CoCu4 (P42/m)

This crystal was built from PdCu4 (P42/m) by replacing Pd by Co.

How was it computed?
PBEsol: plane-wave DFT (VASP), gave the structure
MACE-MPA-0: machine-learned potential, relaxed for itself
r2SCAN: meta-GGA DFT (VASP), at the PBEsol geometry

Computing times, on virtual CPUs of a shared Intel Xeon server
Method | k-points | One run
PBEsol (VASP) | 6×6×5 | not given
r2SCAN (VASP) | 6×6×5 | not given
MACE-MPA-0 | n/a | under 1 s on 1 CPU
PBEsol+DMFT (w2dynamics) | 6×6×6 | 9.4 min on 16 CPUs
One run is the wall time to compute the 20-atom cell from scratch, at fixed geometry with those k-points, plus any analysis of its bands, orbitals and charges, which differs between methods. DMFT's k-points and times are for primitive cells, which can have fewer atoms, and one run covers its bands and all the iterations of its loop.

The density of states is a broadened average over interpolated bands, and can be 20% or more from the value at the Fermi level itself. Bulk CoCu4 was computed with parallel spins. At its relaxed geometry under PBEsol, the lower of two antiparallel starts ends within 15 meV per magnetic atom, so the true order is left open.

Where are the atoms?
data_CoCu4
_symmetry_space_group_name_H-M 'P42/m'
_symmetry_Int_Tables_number 84
_cell_length_a 5.605
_cell_length_b 5.605
_cell_length_c 7.103
_cell_angle_alpha 90
_cell_angle_beta 90
_cell_angle_gamma 90
loop_
_atom_site_label
_atom_site_fract_x
_atom_site_fract_y
_atom_site_fract_z
Cu1 0 0 0
Cu2 0.5 0.5 0.25
Cu3 0.5978 0.2037 0
Cu4 0.299 0.1031 0.2465
Co1 0.1852 0.407 0

What does the calculation predict?
Property | PBEsol | MACE-MPA-0 | r2SCAN
Formation energy (eV/atom) | 0.111 | 0.104 | n/a
Spin moment per atom (μB) | 0.26 | n/a | 0.35
Volume per atom (Å³) | 11.16 | 11.82 | n/a
Bulk modulus (GPa) | n/a | 136 | n/a
Density of states within 0.4 eV of E_F (states/eV per atom) | 0.74 | n/a | 0.46

It has no band gap in PBEsol, and the states at the Fermi level are mainly Co d and Cu d. Dynamical mean-field theory (PBEsol+DMFT in w2dynamics; U = 7.3 eV and J = 0.88 eV on Co d) describes the paramagnet at 600 K. Such results depend on U and J. The paramagnet is a metal whose quasiparticles are damped, so its mass enhancement is rough. It has a mass enhancement of 2.5 and unscreened d moments of up to 1.0 μB.

What is known of its stability?
At 0 K, MACE-MPA-0 finds no imaginary vibration in a supercell of 80 atoms. In PBEsol it is unstable against its elements.